Crystal record: ZrCo3Ni3Si6 (Cmm2)

This crystal was modelled from HfCo6Si6 (P6/mmm; itself made from HfCo6Ge6 by substitution) by replacing Hf by Zr, then replacing 50% of the Co by Ni in an ordered pattern.

How was it computed?
The geometry is from PBEsol (VASP, 450 eV cutoff) under symmetry constraints. Single-point runs followed with LAK (VASP). Values from the machine-learned potential MACE-MPA-0 follow a separate relaxation.

Computing times, on virtual CPUs of a shared Intel Xeon server
Method | k-points | One run
PBEsol (VASP) | 7×7×4 | 5.2 min on 8 CPUs
LAK (VASP) | 7×7×4 | 15 min on 12 CPUs
MACE-MPA-0 | n/a | under 1 s on 1 CPU
One run is the wall time to compute the 13-atom cell from scratch, at fixed geometry with those k-points, plus any analysis of its bands, orbitals and charges, which differs between methods.

The density of states is a broadened average over interpolated bands, and can be 20% or more from the value at the Fermi level itself. The spins were started parallel, and another order may lie lower.

Where are the atoms?
The crystal is orthorhombic, Cmm2 (No. 35), with a = 4.875 Å, b = 8.409 Å, c = 7.524 Å. Its sites are Si 4e (0, 0.333, 0.001), 4e (0, 0.334, 0.499), 2a (0, 0, 0.657), 2a (0, 0, 0.344); Ni 4c (1/4, 1/4, 0.749), 2b (0, 1/2, 0.249); Co 2b (0, 1/2, 0.749), 4c (1/4, 1/4, 0.251); Zr 2a (0, 0, 0.001).

What does the calculation predict?
Property | Method and value
Formation energy (eV/atom) | PBEsol gives −0.671, MACE-MPA-0 gives −0.583
Spin moment per atom (μB) | PBEsol gives 0.03, LAK gives 0.34
Volume per atom (Å³) | PBEsol gives 11.86, MACE-MPA-0 gives 12.10
Density of states within 0.4 eV of E_F (states/eV per atom) | PBEsol gives 0.67, LAK gives 0.44

It has no band gap in PBEsol, and the states at the Fermi level are mainly Co d and Ni d.

What is known of its stability?
At 0 K, MACE-MPA-0 finds it unstable, with imaginary vibration at the zone centre (down to 72i cm⁻¹). Its PBEsol energy of mixing from ZrCo6Si6 and ZrNi6Si6 in the P6/mmm structure is +8 meV/atom.